Crystal record: Y2FeC4 (Ibam)

The starting structure is Materials Project mp-1103537.

VASP relaxed the atoms and the lattice in PBE, with PBE PAW potentials (C, Fe_pv, Y_sv), a 520 eV cutoff, Gaussian smearing of 0.1 eV and 6×6×6 k-points along the computed cell's own vectors. The spins are collinear and spin–orbit coupling is left out, so no moment has an orbital part. An atom's moment is the part within a sphere round it, so the atoms' moments needn't add up to the cell's.

Computing times, on virtual CPUs of a shared server
Method | k-points | Work | Runs | Total CPU time
PBE (VASP) | 6×6×6 | 1 cell of 14 atoms, relaxed | 5 | 5.4 h
A total includes any relaxation, mostly from another method's geometry, and further runs for band edges, spin states, other properties or references, whose cells and meshes can differ.

The PBE formation energy is against the pure elements, each relaxed by the same method, and has no fitted corrections. In a test on known compounds, such values lay typically 0.05 eV per atom from measured enthalpies, and over 0.18 in one case of ten. It doesn't show whether the crystal is stable against other compounds.

Property | Method and value
Net spin moment of the 14-atom cell | PBE gives 0.00 μB
Formation energy | PBE gives −0.309 eV/atom
Volume | PBE gives 12.96 Å³ per atom

In PBE the state given has no atom with a moment of 0.1 μB or more, and no gap or one of under 0.1 eV. Its spins started with sizes of 3 μB on Fe. The crystal was first relaxed from a start with parallel spins, and two other patterns of signs were then tried at that geometry. Both ended with much the same moments as the first. An order that wasn't tried may lie lower. The relaxation kept the symmetry of the atoms and their starting spins. Any distortions of under 0.02 Å were then averaged out.

The crystal is orthorhombic (Ibam). Its 14-atom cell in JSON:
{"lattice_angstrom": [[-3.7316, 4.8318, 2.5159], [3.7316, -4.8318, 2.5159], [3.7316, 4.8318, -2.5159]], "species": ["C", "C", "C", "C", "C", "C", "C", "C", "Fe", "Fe", "Y", "Y", "Y", "Y"], "fractional": [[0.1288, 0.6635, 0.7923], [0.8712, 0.3365, 0.2077], [0.6288, 0.8365, 0.4653], [0.3712, 0.1635, 0.5347], [0.0781, 0.8356, 0.9137], [0.9219, 0.1644, 0.0863], [0.5781, 0.6644, 0.2424], [0.4219, 0.3356, 0.7576], [0.25, 0.25, 0.0], [0.75, 0.75, 0.0], [0.3559, 0.8428, 0.1987], [0.6441, 0.1572, 0.8013], [0.8559, 0.6572, 0.513], [0.1441, 0.3428, 0.487]]}

Spin moments in μB, in the same order of atoms:
PBE: 0.00 0.00 0.00 0.00 0.00 0.00 0.00 0.00 0.00 0.00 0.00 0.00 0.00 0.00